Relaxed structures: SiC

In SiC, every C atom was replaced by Ge or Sn. Each began in the structure of SiC, and the atoms and the lattice relaxed within its symmetry.

SiSn (Pnnm), relaxed in r2SCAN (VASP):
{"group": "Pnnm", "cell": {"a": 6.983, "b": 7.288, "c": 4.241}, "sites": [["Si", "4g", 0.0459, 0.3459, 0], ["Sn", "4g", 0.0806, 0.8215, 0.5]]}

SiSn (Pnnm), relaxed in PBEsol (Quantum ESPRESSO):
{"group": "Pnnm", "cell": {"a": 6.951, "b": 7.252, "c": 4.229}, "sites": [["Si", "4g", 0.0458, 0.3455, 0], ["Sn", "4g", 0.0807, 0.8215, 0.5]]}

SiSn (Pnnm), relaxed in LDA (VASP):
{"group": "Pnnm", "cell": {"a": 6.936, "b": 7.229, "c": 4.22}, "sites": [["Si", "4g", 0.046, 0.3456, 0], ["Sn", "4g", 0.0804, 0.8218, 0.5]]}
